Relaxed structures: SiO2

Films of SiO2 with (110) faces were cut to different thicknesses. Each has the bulk's composition, and bare surfaces. The in-plane lattice was held at the bulk's, and all atoms relaxed.

The (110) surface of SiO2 (P42/mnm), 11.8 Å film, relaxed in PBEsol (VASP):
24
Lattice="5.9312 0 0 0 2.6834 0 0 0 24.1742" pbc="T T F"
O 0 0 6.413
Si 0 1.342 7.414
O 1.868 1.342 7.511
O 4.063 1.342 7.511
Si 2.966 0 7.796
O 0 0 8.735
O 2.966 0 9.491
Si 0 0 10.486
O 1.161 1.342 10.582
O 4.77 1.342 10.582
Si 2.966 1.342 10.687
O 2.966 0 11.797
O 0 0 12.377
Si 0 1.342 13.487
O 1.805 1.342 13.592
O 4.127 1.342 13.592
Si 2.966 0 13.688
O 0 0 14.683
O 2.966 0 15.439
Si 0 0 16.378
O 1.097 1.342 16.663
O 4.834 1.342 16.663
Si 2.966 1.342 16.76
O 2.966 0 17.761
